Relaxed structures: Na4TlI5

In Na4TlI5, one Na atom in 12 (site 1 of 2) was replaced by Li, Cd or Pb. All runs used one cell of 30 atoms, in which the atoms and the lattice relaxed.

Na4TlI5 (Immm), relaxed in r2SCAN+rVV10:
{"group": "Immm", "cell": {"a": 4.561, "b": 6.604, "c": 23.191}, "sites": [["I", "2d", 0, 0.5, 0], ["I", "4j", 0, 0.5, 0.1984], ["I", "4j", 0, 0.5, 0.3892], ["Na", "4i", 0, 0, 0.2053], ["Na", "4i", 0, 0, 0.3985], ["Tl", "2a", 0, 0, 0]]}

Li substituting for Na (site 1 of 2) in Na4TlI5 (Immm), 1 in 12, relaxed in HSE06:
30
Lattice="4.6068 6.7037 0 9.2146 -6.7044 0 -2.3034 -3.3519 -11.7002" pbc="T T T"
Tl 6.911 -3.352 -11.692
Tl 11.468 -3.359 -11.66
Tl 2.354 -3.345 -11.66
I 2.304 0 -11.693
Na 4.607 -6.704 -9.283
Na 9.209 -6.695 -9.296
Na 4.613 -0.01 -9.296
I 0 -3.352 -9.101
I 4.713 -3.362 -9.005
I 9.109 -3.343 -9.005
I 6.917 -6.64 -7.053
I 6.905 -0.065 -7.053
Li 6.911 -3.352 -6.983
I 2.304 0 -7.045
Na 2.317 -3.376 -6.9
Na 11.504 -3.328 -6.9
Na 9.214 -6.684 -4.796
Na 4.607 -0.02 -4.796
Na 9.214 0 -4.822
I 4.693 -3.352 -4.732
I 9.129 -3.353 -4.732
I 4.607 3.352 -4.65
I 6.917 0.028 -2.599
I 11.512 -0.029 -2.599
I 2.304 0 -2.543
Na 6.911 -3.352 -2.422
Na 11.483 -3.36 -2.427
Na 6.946 3.359 -2.427
I 9.207 -3.357 -0.018
I 4.615 -3.348 -0.018

Li substituting for Na (site 1 of 2) in Na4TlI5 (Immm), 1 in 12, relaxed in PBEsol:
30
Lattice="4.5363 6.5663 0 9.0739 -6.5673 0 -2.2681 -3.2832 -11.5025" pbc="T T T"
Tl 2.331 -3.277 -11.452
Tl 6.805 -3.284 -11.493
Tl 11.279 -3.29 -11.452
Na 4.537 -6.567 -9.153
Na 9.072 -6.552 -9.17
Na 4.538 -0.015 -9.17
I 0 -3.283 -8.982
I 4.639 -3.296 -8.884
I 8.971 -3.271 -8.884
I 6.816 -6.469 -6.935
I 6.795 -0.099 -6.935
I 2.268 0 -6.933
Na 2.279 -3.322 -6.795
Li 6.805 -3.284 -6.821
Na 11.331 -3.245 -6.795
Na 9.083 -6.552 -4.706
I 4.629 -3.287 -4.661
I 8.982 -3.281 -4.661
Na 4.528 -0.015 -4.706
Na 9.073 -0.001 -4.737
I 4.536 3.283 -4.573
I 2.268 0 -2.455
I 6.811 0.021 -2.526
I 11.336 -0.022 -2.526
Na 6.805 -3.284 -2.352
Na 11.303 -3.292 -2.369
Na 6.844 3.291 -2.369
I 4.543 -3.28 -0.016
I 9.068 -3.288 -0.016
I 4.536 3.283 -0.013

Li substituting for Na (site 1 of 2) in Na4TlI5 (Immm), 1 in 12, relaxed in r2SCAN:
30
Lattice="4.5846 6.6674 0 9.1697 -6.6678 0 -2.2923 -3.3337 -11.6661" pbc="T T T"
Tl 6.877 -3.334 -11.659
Tl 2.347 -3.328 -11.627
Tl 11.407 -3.34 -11.627
Na 4.585 -6.668 -9.268
Na 9.165 -6.66 -9.282
Na 4.59 -0.008 -9.282
I 0 -3.334 -9.084
I 4.677 -3.341 -8.992
I 9.077 -3.327 -8.992
I 6.884 -6.615 -7.033
I 6.871 -0.053 -7.033
I 2.292 0 -7.028
Na 2.302 -3.357 -6.88
Li 6.877 -3.334 -6.939
Na 11.452 -3.311 -6.88
Na 9.173 -6.653 -4.782
Na 4.582 -0.015 -4.782
Na 9.17 0 -4.809
I 4.661 -3.333 -4.708
I 9.094 -3.335 -4.708
I 4.585 3.334 -4.636
I 6.884 0.021 -2.59
I 11.455 -0.021 -2.59
I 2.292 0 -2.532
Na 6.877 -3.334 -2.401
Na 11.431 -3.341 -2.408
Na 6.908 3.341 -2.408
I 4.591 -3.331 -0.014
I 9.163 -3.337 -0.014
I 4.585 3.334 -0.001

Li substituting for Na (site 1 of 2) in Na4TlI5 (Immm), 1 in 12, relaxed in r2SCAN+rVV10:
30
Lattice="4.5319 6.5902 0 9.0642 -6.5906 0 -2.2659 -3.2951 -11.5549" pbc="T T T"
Tl 2.329 -3.29 -11.512
Tl 6.798 -3.295 -11.547
Tl 11.267 -3.301 -11.512
Na 4.532 -6.59 -9.192
Na 9.061 -6.582 -9.209
Na 4.535 -0.009 -9.209
I 0 -3.295 -9.001
I 4.622 -3.303 -8.905
I 8.974 -3.287 -8.905
I 6.807 -6.533 -6.971
I 6.789 -0.058 -6.971
I 2.266 0 -6.969
Na 2.273 -3.321 -6.81
Li 6.798 -3.295 -6.845
Na 11.323 -3.27 -6.81
Na 9.064 0 -4.772
I 4.607 -3.294 -4.659
I 8.989 -3.296 -4.659
Na 0.007 0.012 -4.741
Na 4.525 -0.012 -4.741
I 4.532 3.295 -4.588
I 6.807 0.018 -2.57
I 11.321 -0.019 -2.57
I 2.266 0 -2.503
Na 6.798 -3.295 -2.364
Na 11.297 -3.303 -2.378
Na 6.831 3.303 -2.378
I 4.538 -3.293 -0.013
I 9.058 -3.298 -0.013
I 4.532 3.295 -0.011

Cd substituting for Na (site 1 of 2) in Na4TlI5 (Immm), 1 in 12, spin-polarized, relaxed in HSE06:
30
Lattice="4.6527 6.7322 0 9.3061 -6.7327 0 -2.3264 -3.3661 -11.7582" pbc="T T T"
I 2.326 0 -11.751
I 6.977 -6.73 -11.744
I 6.982 -0.003 -11.744
Na 4.653 -6.733 -9.354
Na -0.004 -0.027 -9.351
Na 4.657 0.027 -9.351
I 0 -3.366 -9.154
I 4.631 -3.35 -9.179
I 9.328 -3.383 -9.179
I 6.975 -6.794 -7.094
I 2.326 0 -7.09
I 6.984 0.061 -7.094
Cd 6.98 -3.366 -6.993
Na 2.317 -3.344 -6.928
Na 2.336 3.344 -6.928
Na 9.304 -6.726 -4.815
Na 4.655 -0.007 -4.815
Na 9.306 0 -4.818
I 4.653 3.366 -4.663
I 4.607 -3.366 -4.631
I 9.352 -3.367 -4.631
I 2.326 0 -2.611
I 6.977 -0.016 -2.608
I 11.635 0.015 -2.608
Na 6.98 -3.366 -2.423
Na 2.348 3.361 -2.389
Na 6.957 3.371 -2.389
Tl 0.004 0.005 -0.004
Tl 4.649 -0.005 -0.004
Tl 9.306 0 -0.03

Cd substituting for Na (site 1 of 2) in Na4TlI5 (Immm), 1 in 12, spin-polarized, relaxed in PBEsol:
30
Lattice="4.5738 6.5919 0 9.147 -6.5914 0 -2.2869 -3.2959 -11.5498" pbc="T T T"
I 2.29 -6.593 -11.545
I 6.857 -6.59 -11.545
Tl 2.295 -3.298 -11.541
Tl 11.426 -3.293 -11.541
I 2.287 0 -11.54
Na 4.573 -6.592 -9.211
Na -0.004 -0.016 -9.211
Na 4.577 0.016 -9.211
I 0 -3.296 -9.023
I 4.567 -3.287 -9.033
I 9.153 -3.304 -9.033
I 6.858 -6.621 -6.97
I 2.287 0 -6.967
I 6.862 0.03 -6.97
Cd 6.86 -3.296 -6.862
Na 2.281 -3.279 -6.813
Na 2.293 3.279 -6.813
Na 9.147 -6.587 -4.727
Na 4.574 -0.005 -4.727
Na 9.147 0 -4.732
I 4.558 -3.297 -4.572
I 9.163 -3.295 -4.572
I 4.574 3.296 -4.581
I 2.287 0 -2.528
I 6.86 -0.004 -2.529
I 11.434 0.004 -2.529
Na 6.86 -3.296 -2.349
Na 2.301 3.289 -2.326
Na 6.847 3.303 -2.326
Tl 9.147 0 -0.021

Cd substituting for Na (site 1 of 2) in Na4TlI5 (Immm), 1 in 12, spin-polarized, relaxed in r2SCAN:
30
Lattice="4.6262 6.6921 0 9.2529 -6.6925 0 -2.3131 -3.346 -11.7164" pbc="T T T"
I 6.938 -6.69 -11.706
I 2.313 0 -11.706
I 6.942 -0.002 -11.706
Na 4.627 -6.692 -9.331
Na -0.004 -0.021 -9.327
Na 4.63 0.021 -9.327
I 9.275 -3.361 -9.15
I 0 -3.346 -9.124
I 4.604 -3.332 -9.15
I 6.935 -6.748 -7.07
I 2.313 0 -7.065
I 6.944 0.055 -7.07
Cd 6.94 -3.346 -6.958
Na 2.305 -3.321 -6.902
Na 2.321 3.321 -6.902
Na 9.25 -6.687 -4.803
Na 4.63 -0.006 -4.803
Na 9.253 0 -4.805
I 4.584 -3.346 -4.617
I 9.295 -3.347 -4.617
I 4.626 3.346 -4.647
I 2.313 0 -2.603
I 6.938 -0.013 -2.594
I 11.568 0.012 -2.594
Na 6.94 -3.346 -2.401
Na 2.335 3.342 -2.369
Na 6.917 3.35 -2.369
Tl 0.006 0.004 -0.004
Tl 4.621 -0.004 -0.004
Tl 9.253 0 -0.024

Cd substituting for Na (site 1 of 2) in Na4TlI5 (Immm), 1 in 12, spin-polarized, relaxed in r2SCAN+rVV10:
30
Lattice="4.5718 6.614 0 9.1441 -6.6142 0 -2.2859 -3.307 -11.5996" pbc="T T T"
I 6.856 -6.612 -11.59
I 2.286 0 -11.585
I 6.86 -0.002 -11.59
Na 4.572 -6.614 -9.249
Na -0.004 -0.019 -9.245
Na 4.576 0.019 -9.245
I 4.548 -3.294 -9.06
I 9.168 -3.32 -9.06
I 0 -3.307 -9.031
I 6.853 -6.671 -7.006
I 2.286 0 -7.001
I 6.863 0.057 -7.006
Cd 6.858 -3.307 -6.875
Na 2.28 -3.28 -6.826
Na 2.292 3.279 -6.826
Na 9.139 -6.61 -4.765
Na 4.577 -0.004 -4.765
Na 9.144 0 -4.764
I 4.533 -3.308 -4.565
I 9.183 -3.307 -4.565
I 4.572 3.307 -4.595
I 2.286 0 -2.583
I 6.856 -0.011 -2.57
I 11.432 0.01 -2.57
Na 6.858 -3.307 -2.362
Na 2.309 3.305 -2.331
Na 6.834 3.309 -2.331
Tl 0.009 0.004 -0.006
Tl 4.563 -0.004 -0.006
Tl 9.144 0 -0.02

Pb substituting for Na (site 1 of 2) in Na4TlI5 (Immm), 1 in 12, spin-polarized, relaxed in HSE06:
30
Lattice="4.6339 6.7255 0 9.1839 -6.6677 0 -2.3169 -3.3628 -12.0838" pbc="T T T"
I 2.303 0.01 -12.081
I 6.905 -6.674 -12.004
I 6.885 0.026 -12.004
Na 4.578 -6.687 -9.697
I 4.535 -3.341 -9.664
I 9.255 -3.307 -9.664
Na 0.006 -0.028 -9.628
Na 4.6 0.047 -9.628
I -0.014 -3.353 -9.317
I 6.835 -6.638 -7.278
I 2.303 0.01 -7.308
I 6.955 -0.011 -7.278
Pb 6.895 -3.324 -7.162
Na 11.393 -3.359 -7.125
Na 2.397 -3.29 -7.125
Na 0.012 -0.005 -4.956
Na 4.594 0.024 -4.956
I 4.62 3.372 -4.861
Na 9.212 0.039 -4.82
I 4.508 -3.394 -4.556
I 9.282 -3.254 -4.556
I 2.303 0.01 -2.79
I 6.824 0.005 -2.679
I 11.6 0.072 -2.679
Na 6.895 -3.324 -2.368
Na 2.411 3.36 -2.428
Na 6.829 3.385 -2.428
Tl 9.212 0.039 -0.139
Tl 0.104 0.013 -0.04
Tl 4.502 0.006 -0.04

Pb substituting for Na (site 1 of 2) in Na4TlI5 (Immm), 1 in 12, spin-polarized, relaxed in PBEsol:
30
Lattice="4.511 6.5956 0 8.9545 -6.5485 0 -2.2555 -3.2978 -11.9247" pbc="T T T"
I 6.737 -6.554 -11.872
I 2.244 0.008 -11.895
I 6.706 0.021 -11.872
Na 4.466 -6.564 -9.592
I 4.47 -3.276 -9.492
I 8.973 -3.257 -9.492
Na 0.006 -0.036 -9.524
Na 4.482 0.052 -9.524
I -0.011 -3.29 -9.22
I 6.664 -6.524 -7.196
I 2.244 0.008 -7.218
I 6.779 -0.009 -7.196
Pb 6.722 -3.266 -7.075
Na 11.105 -3.3 -7.025
Na 2.338 -3.233 -7.025
Na 0.015 -0.005 -4.906
Na 4.473 0.02 -4.906
Na 8.977 0.031 -4.774
I 4.5 3.306 -4.794
I 4.428 -3.316 -4.531
I 9.015 -3.217 -4.531
I 2.244 0.008 -2.717
I 6.649 0.017 -2.635
I 11.305 0.046 -2.635
Na 2.338 3.287 -2.364
Na 6.662 3.325 -2.364
Na 6.722 -3.266 -2.3
Tl 8.977 0.031 -0.14
Tl 0.079 0.009 -0.028
Tl 4.41 0.007 -0.028

Pb substituting for Na (site 1 of 2) in Na4TlI5 (Immm), 1 in 12, spin-polarized, relaxed in r2SCAN:
30
Lattice="4.6029 6.6909 0 9.111 -6.6254 0 -2.3014 -3.3454 -12.0565" pbc="T T T"
I 6.853 -6.633 -11.985
I 2.286 0.011 -12.037
I 6.829 0.03 -11.985
Na 4.54 -6.647 -9.684
I 4.493 -3.318 -9.655
I 9.189 -3.286 -9.655
Na 0.007 -0.026 -9.608
Na 4.564 0.048 -9.608
I -0.016 -3.335 -9.286
I 6.773 -6.621 -7.263
I 2.286 0.011 -7.29
I 6.909 0.017 -7.263
Pb 6.841 -3.302 -7.154
Na 2.388 -3.275 -7.1
Na 11.295 -3.328 -7.1
Na 0.004 -0.002 -4.959
Na 4.567 0.024 -4.959
Na 9.143 0.044 -4.808
I 4.587 3.356 -4.847
I 4.484 -3.371 -4.543
I 9.198 -3.232 -4.543
I 2.286 0.011 -2.799
I 6.766 0.018 -2.665
I 11.519 0.069 -2.665
Na 2.397 3.344 -2.409
Na 6.777 3.368 -2.409
Na 6.841 -3.302 -2.341
Tl 9.143 0.044 -0.147
Tl 0.136 0.011 -0.041
Tl 4.435 0.011 -0.041

Pb substituting for Na (site 1 of 2) in Na4TlI5 (Immm), 1 in 12, spin-polarized, relaxed in r2SCAN+rVV10:
30
Lattice="4.5451 6.6217 0 8.97 -6.5385 0 -2.2726 -3.3108 -11.9501" pbc="T T T"
I 6.75 -6.552 -11.886
I 2.253 0.014 -11.917
I 6.725 0.041 -11.886
Na 4.465 -6.566 -9.61
I 4.417 -3.277 -9.575
I 9.058 -3.233 -9.575
Na 0.004 -0.023 -9.524
Na 4.501 0.051 -9.524
I -0.02 -3.297 -9.177
I 6.652 -6.555 -7.207
I 2.253 0.014 -7.233
I 6.823 0.044 -7.207
Pb 6.738 -3.255 -7.093
Na 11.11 -3.275 -7.023
Na 2.365 -3.235 -7.023
Na 8.964 -6.539 -4.944
Na 4.511 0.028 -4.944
Na 9.01 0.055 -4.763
I 4.525 3.325 -4.798
I 4.424 -3.331 -4.497
I 9.051 -3.18 -4.497
I 2.253 0.014 -2.803
I 6.652 0.029 -2.634
I 11.368 0.082 -2.634
Na 2.372 3.309 -2.372
Na 6.679 3.34 -2.372
Na 6.738 -3.255 -2.295
Tl 9.01 0.055 -0.155
Tl 0.174 0.008 -0.041
Tl 4.331 0.02 -0.041
